Relaxed structures from a DFT study of Mg on In's site in InSb (F-43m)

They can include metastable forms and reference structures, such as a clean host or a free molecule. Learned potentials proposed many of the starting structures, and made any amorphous part.

A periodic cell (In26MgSb27, charge -1), relaxed in r2SCAN+rVV10:
54
Lattice="9.7811 0 -9.7811 0 9.7811 -9.7811 9.7811 9.7811 0" pbc="T T T"
In 13.019 13.025 -19.527
In 16.315 16.316 -19.526
Sb 11.356 11.374 -17.987
Sb 14.667 14.666 -17.94
Sb 17.944 17.961 -17.945
In 13.017 9.832 -16.324
In 9.807 13.02 -16.326
In 16.296 13.044 -16.294
In 13.044 16.295 -16.3
In 19.525 16.32 -16.308
In 16.309 19.534 -16.311
Sb 11.414 8.157 -14.687
Sb 8.145 11.416 -14.683
Sb 14.674 11.398 -14.669
Sb 11.404 14.659 -14.684
Sb 17.939 14.666 -14.665
Sb 14.671 17.933 -14.671
In 9.782 9.783 -13.052
In 13.039 6.531 -13.037
In 16.328 9.819 -13.015
In 6.529 13.046 -13.033
In 13.048 13.043 -13.047
In 19.535 13.022 -13.021
In 9.834 16.312 -13.028
In 16.302 16.295 -13.041
In 13.038 19.539 -13.03
Sb 11.414 4.883 -11.416
Sb 8.15 8.154 -11.41
Sb 14.685 8.153 -11.411
Sb 4.88 11.422 -11.411
Sb 11.411 11.414 -11.411
Sb 17.978 11.383 -11.363
Sb 8.156 14.693 -11.411
Sb 14.673 14.668 -11.405
Sb 11.404 17.964 -11.395
In 9.781 6.509 -9.781
In 6.509 9.783 -9.778
In 13.051 9.782 -9.779
In 16.319 13.025 -9.813
In 9.783 13.054 -9.778
In 13.033 16.32 -9.811
Mg 9.776 19.52 -9.786
Sb 11.409 8.151 -8.151
Sb 8.143 4.883 -8.149
Sb 4.875 8.157 -8.144
Sb 8.151 11.413 -8.149
Sb 14.68 11.418 -8.148
Sb 11.41 14.694 -8.148
In 6.527 6.533 -6.52
In 9.782 9.78 -6.506
In 13.038 13.046 -6.524
Sb 4.891 4.897 -4.889
Sb 8.156 8.149 -4.869
Sb 11.416 11.416 -4.88

A periodic cell (In63MgSb64, charge -1), relaxed in r2SCAN+rVV10:
128
Lattice="-13.0415 0 13.0415 0 13.0415 13.0415 -13.0415 13.0415 0" pbc="T T T"
Sb -4.892 4.895 4.89
Sb -8.153 8.159 4.889
Sb -11.414 11.416 4.867
Sb -14.675 14.673 4.871
In -6.52 0.001 6.52
In -3.253 3.257 6.511
In -13.044 6.519 6.525
In -6.521 6.529 6.52
In -9.791 9.796 6.509
In -13.043 13.042 6.498
Sb -8.15 4.895 8.149
Sb -11.405 8.155 8.146
Sb -14.67 11.415 8.144
Sb -8.148 11.411 8.148
Sb -17.934 14.681 8.149
Sb -11.415 14.67 8.142
Sb -4.888 8.158 8.153
Sb -14.676 17.938 8.15
In -6.528 3.26 9.789
In -9.789 6.516 9.786
In -13.045 9.778 9.777
In -6.511 9.794 9.789
In -16.306 13.04 9.777
In -9.778 13.045 9.776
In -13.039 16.307 9.777
In -16.29 19.579 9.79
Sb -11.41 4.875 11.408
Sb -14.669 8.144 11.414
Sb -8.148 8.152 11.405
Sb -17.939 11.415 11.414
Sb -11.409 11.41 11.409
Sb -4.868 11.413 11.413
Sb -21.208 14.676 11.411
Sb -14.674 14.675 11.409
Sb -8.144 14.669 11.414
Sb -17.929 17.94 11.406
Sb -11.414 17.942 11.414
Sb -14.667 21.219 11.414
In -19.558 6.519 13.039
In -13.043 6.498 13.04
In -6.526 6.517 13.043
In -16.306 9.778 13.039
In -9.779 9.777 13.044
In -19.584 13.042 13.041
In -13.042 13.041 13.041
In -6.499 13.041 13.041
In -16.305 16.307 13.045
In -9.778 16.306 13.039
In -13.041 19.586 13.043
Mg -13.043 26.048 13.04
In -22.846 16.282 13.074
In -16.29 22.835 13.081
Sb -24.495 14.641 14.628
Sb -14.676 4.875 14.671
Sb -11.415 8.143 14.668
Sb -17.937 8.155 14.678
Sb -21.215 11.417 14.672
Sb -14.674 11.41 14.674
Sb -8.145 11.414 14.669
Sb -17.939 14.67 14.669
Sb -11.409 14.675 14.674
Sb -4.873 14.675 14.672
Sb -21.196 17.928 14.663
Sb -14.668 17.941 14.67
Sb -8.152 17.94 14.677
Sb -17.939 21.183 14.668
Sb -11.414 21.221 14.669
Sb -14.658 24.477 14.654
In -16.297 6.516 16.294
In -19.572 9.797 16.295
In -13.039 9.777 16.305
In -16.305 13.045 16.306
In -9.778 13.039 16.305
In -22.848 13.088 16.278
In -26.054 16.28 16.277
In -19.568 16.304 16.303
In -13.044 16.306 16.307
In -6.514 16.299 16.292
In -22.824 19.552 16.3
In -16.304 19.565 16.306
In -9.792 19.58 16.292
In -19.56 22.818 16.302
In -13.083 22.839 16.29
In -16.294 26.049 16.29
Sb -14.677 8.152 17.934
Sb -17.931 11.409 17.937
Sb -11.414 11.414 17.94
Sb -21.193 14.667 17.931
Sb -14.667 14.668 17.941
Sb -8.149 14.679 17.933
Sb -24.463 17.928 17.927
Sb -17.928 17.926 17.933
Sb -11.406 17.939 17.931
Sb -21.194 21.187 17.928
Sb -14.668 21.187 17.94
Sb -17.939 24.455 17.936
In -13.04 6.516 19.556
In -16.29 9.794 19.574
In -19.562 13.047 19.561
In -13.041 13.04 19.586
In -22.824 16.303 19.553
In -16.301 16.3 19.572
In -9.79 16.298 19.57
In -19.562 19.558 19.562
In -22.819 22.818 19.564
In -16.305 22.819 19.56
Sb -14.667 11.412 21.218
Sb -17.929 14.66 21.193
Sb -11.409 14.672 21.212
Sb -21.192 17.925 21.192
Sb -14.662 17.929 21.195
Sb -24.455 21.182 21.184
Sb -17.93 21.189 21.196
Sb -21.186 24.456 21.186
In -16.277 13.079 22.847
In -19.554 16.299 22.819
In -13.074 16.279 22.844
In -22.817 19.564 22.82
In -16.301 19.552 22.822
In -26.037 22.833 22.834
In -19.565 22.82 22.821
In -22.83 26.051 22.834
Sb -14.632 14.639 24.494
Sb -17.932 17.93 24.458
Sb -21.185 21.188 24.457
Sb -24.468 24.477 24.468
In -16.283 16.282 26.046
In -22.833 22.839 26.045

A periodic cell (In26MgSb27, charge -1), relaxed in HSE06:
54
Lattice="9.7811 0 -9.7811 0 9.7811 -9.7811 9.7811 9.7811 0" pbc="T T T"
In 13.019 13.025 -19.527
In 16.315 16.316 -19.526
Sb 11.356 11.374 -17.987
Sb 14.667 14.666 -17.94
Sb 17.944 17.961 -17.945
In 13.017 9.832 -16.324
In 9.807 13.02 -16.326
In 16.296 13.044 -16.294
In 13.044 16.295 -16.3
In 19.525 16.32 -16.308
In 16.309 19.534 -16.311
Sb 11.414 8.157 -14.687
Sb 8.145 11.416 -14.683
Sb 14.674 11.398 -14.669
Sb 11.404 14.659 -14.684
Sb 17.939 14.666 -14.665
Sb 14.671 17.933 -14.671
In 9.782 9.783 -13.052
In 13.039 6.531 -13.037
In 16.328 9.819 -13.015
In 6.529 13.046 -13.033
In 13.048 13.043 -13.047
In 19.535 13.022 -13.021
In 9.834 16.312 -13.028
In 16.302 16.295 -13.041
In 13.038 19.539 -13.03
Sb 11.414 4.883 -11.416
Sb 8.15 8.154 -11.41
Sb 14.685 8.153 -11.411
Sb 4.88 11.422 -11.411
Sb 11.411 11.414 -11.411
Sb 17.978 11.383 -11.363
Sb 8.156 14.693 -11.411
Sb 14.673 14.668 -11.405
Sb 11.404 17.964 -11.395
In 9.781 6.509 -9.781
In 6.509 9.783 -9.778
In 13.051 9.782 -9.779
In 16.319 13.025 -9.813
In 9.783 13.054 -9.778
In 13.033 16.32 -9.811
Mg 9.776 19.52 -9.786
Sb 11.409 8.151 -8.151
Sb 8.143 4.883 -8.149
Sb 4.875 8.157 -8.144
Sb 8.151 11.413 -8.149
Sb 14.68 11.418 -8.148
Sb 11.41 14.694 -8.148
In 6.527 6.533 -6.52
In 9.782 9.78 -6.506
In 13.038 13.046 -6.524
Sb 4.891 4.897 -4.889
Sb 8.156 8.149 -4.869
Sb 11.416 11.416 -4.88

A periodic cell (In26MgSb27, net moment 1 μB), relaxed in HSE06:
54
Lattice="9.7811 0 -9.7811 0 9.7811 -9.7811 9.7811 9.7811 0" pbc="T T T"
In 13.016 13.027 -19.53
In 16.31 16.318 -19.525
Sb 11.351 11.364 -17.993
Sb 14.663 14.656 -17.938
Sb 17.935 17.946 -17.933
In 13.014 9.842 -16.329
In 9.811 13.024 -16.327
In 16.295 13.049 -16.293
In 13.043 16.301 -16.301
In 19.528 16.32 -16.306
In 16.305 19.554 -16.307
Sb 11.415 8.152 -14.69
Sb 8.148 11.413 -14.68
Sb 14.671 11.393 -14.671
Sb 11.405 14.654 -14.683
Sb 17.938 14.659 -14.663
Sb 14.672 17.927 -14.67
In 9.783 9.787 -13.053
In 6.523 6.522 -13.037
In 13.04 6.541 -13.037
In 3.26 9.775 -13.034
In 16.331 9.836 -13.014
In 13.049 13.049 -13.047
In 19.532 13.028 -13.017
In 6.53 13.055 -13.033
In 9.824 16.317 -13.034
Sb 11.416 4.878 -11.416
Sb 8.153 8.149 -11.408
Sb 14.691 8.15 -11.413
Sb 4.885 11.416 -11.41
Sb 11.411 11.409 -11.412
Sb 17.985 11.373 -11.357
Sb 8.155 14.688 -11.41
Sb 14.677 14.66 -11.404
Sb 11.411 17.949 -11.407
In 9.781 6.511 -9.779
In 6.511 9.787 -9.776
In 13.052 9.786 -9.783
In 16.323 13.028 -9.812
In 9.783 13.058 -9.779
In 13.035 16.323 -9.812
Mg 9.774 19.506 -9.787
Sb 11.41 8.147 -8.152
Sb 8.143 4.876 -8.145
Sb 4.873 8.152 -8.146
Sb 8.151 11.41 -8.148
Sb 14.676 11.415 -8.15
Sb 11.41 14.687 -8.15
In 3.257 3.274 -6.521
In 6.525 6.542 -6.52
In 9.78 9.785 -6.508
Sb 4.892 4.894 -4.888
Sb 8.152 8.149 -4.869
Sb 11.412 11.413 -4.881

A periodic cell (In26MgSb27, charge -1), relaxed in DD-RSH-CAM:
54
Lattice="9.7811 0 -9.7811 0 9.7811 -9.7811 9.7811 9.7811 0" pbc="T T T"
In 13.019 13.025 -19.527
In 16.315 16.316 -19.526
Sb 11.356 11.374 -17.987
Sb 14.667 14.666 -17.94
Sb 17.944 17.961 -17.945
In 13.017 9.832 -16.324
In 9.807 13.02 -16.326
In 16.296 13.044 -16.294
In 13.044 16.295 -16.3
In 19.525 16.32 -16.308
In 16.309 19.534 -16.311
Sb 11.414 8.157 -14.687
Sb 8.145 11.416 -14.683
Sb 14.674 11.398 -14.669
Sb 11.404 14.659 -14.684
Sb 17.939 14.666 -14.665
Sb 14.671 17.933 -14.671
In 9.782 9.783 -13.052
In 13.039 6.531 -13.037
In 16.328 9.819 -13.015
In 6.529 13.046 -13.033
In 13.048 13.043 -13.047
In 19.535 13.022 -13.021
In 9.834 16.312 -13.028
In 16.302 16.295 -13.041
In 13.038 19.539 -13.03
Sb 11.414 4.883 -11.416
Sb 8.15 8.154 -11.41
Sb 14.685 8.153 -11.411
Sb 4.88 11.422 -11.411
Sb 11.411 11.414 -11.411
Sb 17.978 11.383 -11.363
Sb 8.156 14.693 -11.411
Sb 14.673 14.668 -11.405
Sb 11.404 17.964 -11.395
In 9.781 6.509 -9.781
In 6.509 9.783 -9.778
In 13.051 9.782 -9.779
In 16.319 13.025 -9.813
In 9.783 13.054 -9.778
In 13.033 16.32 -9.811
Mg 9.776 19.52 -9.786
Sb 11.409 8.151 -8.151
Sb 8.143 4.883 -8.149
Sb 4.875 8.157 -8.144
Sb 8.151 11.413 -8.149
Sb 14.68 11.418 -8.148
Sb 11.41 14.694 -8.148
In 6.527 6.533 -6.52
In 9.782 9.78 -6.506
In 13.038 13.046 -6.524
Sb 4.891 4.897 -4.889
Sb 8.156 8.149 -4.869
Sb 11.416 11.416 -4.88

A periodic cell (In26MgSb27, net moment 1 μB), relaxed in DD-RSH-CAM:
54
Lattice="9.7811 0 -9.7811 0 9.7811 -9.7811 9.7811 9.7811 0" pbc="T T T"
In 13.016 13.027 -19.53
In 16.31 16.318 -19.525
Sb 11.351 11.364 -17.993
Sb 14.663 14.656 -17.938
Sb 17.935 17.946 -17.933
In 13.014 9.842 -16.329
In 9.811 13.024 -16.327
In 16.295 13.049 -16.293
In 13.043 16.301 -16.301
In 19.528 16.32 -16.306
In 16.305 19.554 -16.307
Sb 11.415 8.152 -14.69
Sb 8.148 11.413 -14.68
Sb 14.671 11.393 -14.671
Sb 11.405 14.654 -14.683
Sb 17.938 14.659 -14.663
Sb 14.672 17.927 -14.67
In 9.783 9.787 -13.053
In 6.523 6.522 -13.037
In 13.04 6.541 -13.037
In 3.26 9.775 -13.034
In 16.331 9.836 -13.014
In 13.049 13.049 -13.047
In 19.532 13.028 -13.017
In 6.53 13.055 -13.033
In 9.824 16.317 -13.034
Sb 11.416 4.878 -11.416
Sb 8.153 8.149 -11.408
Sb 14.691 8.15 -11.413
Sb 4.885 11.416 -11.41
Sb 11.411 11.409 -11.412
Sb 17.985 11.373 -11.357
Sb 8.155 14.688 -11.41
Sb 14.677 14.66 -11.404
Sb 11.411 17.949 -11.407
In 9.781 6.511 -9.779
In 6.511 9.787 -9.776
In 13.052 9.786 -9.783
In 16.323 13.028 -9.812
In 9.783 13.058 -9.779
In 13.035 16.323 -9.812
Mg 9.774 19.506 -9.787
Sb 11.41 8.147 -8.152
Sb 8.143 4.876 -8.145
Sb 4.873 8.152 -8.146
Sb 8.151 11.41 -8.148
Sb 14.676 11.415 -8.15
Sb 11.41 14.687 -8.15
In 3.257 3.274 -6.521
In 6.525 6.542 -6.52
In 9.78 9.785 -6.508
Sb 4.892 4.894 -4.888
Sb 8.152 8.149 -4.869
Sb 11.412 11.413 -4.881
